Relaxed structures: CrPd6Au2

In CrPd6Au2, every Cr atom was replaced by V, Mo or W. Each began in the structure of CrPd6Au2, and the atoms and the lattice relaxed within its symmetry.

CrPd6Au2 (C2/m), spin-polarized, not the ground state, relaxed in HSE12s:
{"group": "C2/m", "cell": {"a": 8.684, "b": 4.081, "c": 8.269, "beta": 105.87}, "sites": [["Au", "4i", 0.1678, 0.5, 0.2245], ["Cr", "2a", 0, 0, 0], ["Pd", "4i", 0.0011, 0, 0.6715], ["Pd", "4i", 0.167, 0.5, 0.5568], ["Pd", "4i", 0.1696, 0.5, 0.8904]]}

CrPd6Au2 (C2/m), spin-polarized, not the ground state, relaxed in HSE06:
{"group": "C2/m", "cell": {"a": 8.692, "b": 4.073, "c": 8.267, "beta": 106.52}, "sites": [["Au", "4i", 0.1663, 0.5, 0.2235], ["Cr", "2a", 0, 0, 0], ["Pd", "4i", 0.0015, 0, 0.6718], ["Pd", "4i", 0.1669, 0.5, 0.5568], ["Pd", "4i", 0.1709, 0.5, 0.8905]]}

VPd6Au2 (C2/m), spin-polarized, relaxed in HSE12s (doubtful):
{"group": "C2/m", "cell": {"a": 8.724, "b": 4.033, "c": 8.343, "beta": 105.38}, "sites": [["Au", "4i", 0.1679, 0.5, 0.2237], ["Pd", "4i", 0.0006, 0, 0.6679], ["Pd", "4i", 0.1651, 0.5, 0.89], ["Pd", "4i", 0.1667, 0.5, 0.556], ["V", "2a", 0, 0, 0]]}

VPd6Au2 (C2/m), spin-polarized, relaxed in HSE06 (doubtful):
{"group": "C2/m", "cell": {"a": 8.742, "b": 4.094, "c": 8.213, "beta": 108.33}, "sites": [["Au", "4i", 0.1659, 0.5, 0.2217], ["Pd", "4i", 0.0008, 0, 0.3232], ["Pd", "4i", 0.1647, 0.5, 0.5558], ["Pd", "4i", 0.1723, 0.5, 0.8905], ["V", "2a", 0, 0, 0]]}

WPd6Au2 (C2/m), relaxed in HSE12s:
{"group": "C2/m", "cell": {"a": 8.791, "b": 4.007, "c": 8.263, "beta": 108.42}, "sites": [["Au", "4i", 0.1657, 0.5, 0.2236], ["Pd", "4i", 0, 0, 0.3187], ["Pd", "4i", 0.1622, 0.5, 0.5556], ["Pd", "4i", 0.1672, 0.5, 0.8969], ["W", "2a", 0, 0, 0]]}

WPd6Au2 (C2/m), relaxed in HSE06:
{"group": "C2/m", "cell": {"a": 8.817, "b": 3.998, "c": 8.279, "beta": 108.54}, "sites": [["Au", "4i", 0.1651, 0.5, 0.2233], ["Pd", "4i", 0.0004, 0, 0.68], ["Pd", "4i", 0.1622, 0.5, 0.5553], ["Pd", "4i", 0.1671, 0.5, 0.8964], ["W", "2a", 0, 0, 0]]}
